Relaxed structures: PdNiSi

A uniaxial stress strained PdNiSi along [1-100]. Positive strain is tensile. Indices refer to the conventional cell of the ordered crystal (P3m1). The atoms and the rest of the lattice relaxed, so that the only stress is the imposed one.

PdNiSi (P3m1), relaxed in r2SCAN (VASP) (doubtful: it relaxed to a cell whose proportions differ from the given one's by over 8%):
{"group": "P3m1", "cell": {"a": 3.868, "c": 6.1}, "sites": [["Ni", "1b", "1/3", "2/3", 0.9888], ["Ni", "1c", "2/3", "1/3", 0.2108], ["Pd", "1a", 0, 0, 0.7171], ["Pd", "1b", "1/3", "2/3", 0.4494], ["Si", "1a", 0, 0, 0.285], ["Si", "1c", "2/3", "1/3", 0.8489]]}

PdNiSi (P3m1), relaxed in optB88-vdW (CP2K) (doubtful: it relaxed to a cell whose proportions differ from the given one's by over 8%):
{"group": "P3m1", "cell": {"a": 3.908, "c": 6.181}, "sites": [["Ni", "1b", "1/3", "2/3", 0.9863], ["Ni", "1c", "2/3", "1/3", 0.2119], ["Pd", "1a", 0, 0, 0.7161], ["Pd", "1b", "1/3", "2/3", 0.4507], ["Si", "1a", 0, 0, 0.2858], ["Si", "1c", "2/3", "1/3", 0.8491]]}

PdNiSi (P3m1), +0.5% uniaxial strain along [1-100], relaxed in PBEsol (Quantum ESPRESSO):
{"group": "Cm", "cell": {"a": 6.868, "b": 3.937, "c": 5.599, "beta": 90.05}, "sites": [["Ni", "2a", 0.1657, 0.5, 0.0071], ["Ni", "2a", 0.3345, 0, 0.7772], ["Pd", "2a", 0.1677, 0.5, 0.5344], ["Pd", "2a", 0.4991, 0.5, 0.2675], ["Si", "2a", 0.0016, 0, 0.7388], ["Si", "2a", 0.3315, 0, 0.175]]}

PdNiSi (P3m1), +0.5% uniaxial strain along [1-100], relaxed in r2SCAN (VASP) (doubtful: it relaxed to a cell whose proportions differ from the given one's by over 8%):
{"group": "Cm", "cell": {"a": 6.733, "b": 3.861, "c": 6.083, "beta": 90.0}, "sites": [["Ni", "2a", 0.1656, 0.5, 0.9887], ["Ni", "2a", 0.3339, 0, 0.2112], ["Pd", "2a", 0.1676, 0.5, 0.4497], ["Pd", "2a", 0.4996, 0.5, 0.7174], ["Si", "2a", 0.001, 0, 0.2847], ["Si", "2a", 0.3323, 0, 0.8483]]}

PdNiSi (P3m1), +0.5% uniaxial strain along [1-100], relaxed in optB88-vdW (CP2K) (doubtful: it relaxed to a cell whose proportions differ from the given one's by over 8%):
{"group": "Cm", "cell": {"a": 6.803, "b": 3.901, "c": 6.166, "beta": 90.02}, "sites": [["Ni", "2a", 0.1659, 0.5, 0.9862], ["Ni", "2a", 0.3336, 0, 0.2122], ["Pd", "2a", 0.1675, 0.5, 0.4507], ["Pd", "2a", 0.4997, 0.5, 0.7164], ["Si", "2a", 0.0007, 0, 0.2859], ["Si", "2a", 0.3326, 0, 0.8485]]}

PdNiSi (P3m1), +1% uniaxial strain along [1-100], relaxed in PBEsol (Quantum ESPRESSO):
{"group": "Cm", "cell": {"a": 6.902, "b": 3.927, "c": 5.577, "beta": 90.12}, "sites": [["Ni", "2a", 0.1646, 0.5, 0.0067], ["Ni", "2a", 0.3358, 0, 0.7769], ["Pd", "2a", 0.1687, 0.5, 0.5334], ["Pd", "2a", 0.4981, 0.5, 0.2663], ["Si", "2a", 0.0034, 0, 0.7402], ["Si", "2a", 0.3295, 0, 0.1765]]}

PdNiSi (P3m1), +1% uniaxial strain along [1-100], relaxed in r2SCAN (VASP) (doubtful: it relaxed to a cell whose proportions differ from the given one's by over 8%):
{"group": "Cm", "cell": {"a": 6.767, "b": 3.853, "c": 6.068, "beta": 90.01}, "sites": [["Ni", "2a", 0.1644, 0.5, 0.0114], ["Ni", "2a", 0.3347, 0, 0.7886], ["Pd", "2a", 0.1686, 0.5, 0.55], ["Pd", "2a", 0.4991, 0.5, 0.2823], ["Si", "2a", 0.0021, 0, 0.7156], ["Si", "2a", 0.3311, 0, 0.1522]]}

PdNiSi (P3m1), +1.5% uniaxial strain along [1-100], relaxed in PBEsol (Quantum ESPRESSO):
{"group": "Cm", "cell": {"a": 6.937, "b": 3.919, "c": 5.561, "beta": 90.19}, "sites": [["Ni", "2a", 0.1637, 0.5, 0.0065], ["Ni", "2a", 0.337, 0, 0.7765], ["Pd", "2a", 0.1696, 0.5, 0.5327], ["Pd", "2a", 0.497, 0.5, 0.2655], ["Si", "2a", 0.0051, 0, 0.7412], ["Si", "2a", 0.3276, 0, 0.1777]]}

PdNiSi (P3m1), +1.5% uniaxial strain along [1-100], relaxed in r2SCAN (VASP) (doubtful: it relaxed to a cell whose proportions differ from the given one's by over 8%):
{"group": "Cm", "cell": {"a": 6.8, "b": 3.845, "c": 6.051, "beta": 90.02}, "sites": [["Ni", "2a", 0.1634, 0.5, 0.0113], ["Ni", "2a", 0.3353, 0, 0.7883], ["Pd", "2a", 0.1695, 0.5, 0.5496], ["Pd", "2a", 0.4986, 0.5, 0.2818], ["Si", "2a", 0.0031, 0, 0.7161], ["Si", "2a", 0.33, 0, 0.153]]}

PdNiSi (P3m1), +1.5% uniaxial strain along [1-100], other dimensions held, relaxed in PBEsol (Quantum ESPRESSO):
{"group": "Cm", "cell": {"a": 6.937, "b": 3.946, "c": 5.617, "beta": 90.0}, "sites": [["Ni", "2a", 0.1647, 0.5, 0.008], ["Ni", "2a", 0.3356, 0, 0.7779], ["Pd", "2a", 0.1686, 0.5, 0.5353], ["Pd", "2a", 0.4981, 0.5, 0.2675], ["Si", "2a", 0.0032, 0, 0.7365], ["Si", "2a", 0.3297, 0, 0.1748]]}

PdNiSi (P3m1), +1.5% uniaxial strain along [1-100], other dimensions held, relaxed in r2SCAN (VASP) (doubtful: it relaxed to a cell whose proportions differ from the given one's by over 8%):
{"group": "Cm", "cell": {"a": 6.8, "b": 3.868, "c": 6.1, "beta": 90.0}, "sites": [["Ni", "2a", 0.1644, 0.5, 0.013], ["Ni", "2a", 0.3347, 0, 0.7888], ["Pd", "2a", 0.1687, 0.5, 0.5513], ["Pd", "2a", 0.499, 0.5, 0.2825], ["Si", "2a", 0.0021, 0, 0.713], ["Si", "2a", 0.3311, 0, 0.1514]]}

PdNiSi (P3m1), +1.5% uniaxial strain along [1-100], other dimensions held, relaxed in optB88-vdW (CP2K) (doubtful: it relaxed to a cell whose proportions differ from the given one's by over 8%):
{"group": "Cm", "cell": {"a": 6.871, "b": 3.908, "c": 6.178, "beta": 90.0}, "sites": [["Ni", "2a", 0.1653, 0.5, 0.015], ["Ni", "2a", 0.3342, 0, 0.7879], ["Pd", "2a", 0.1683, 0.5, 0.55], ["Pd", "2a", 0.4991, 0.5, 0.2832], ["Si", "2a", 0.0016, 0, 0.7125], ["Si", "2a", 0.3314, 0, 0.1514]]}
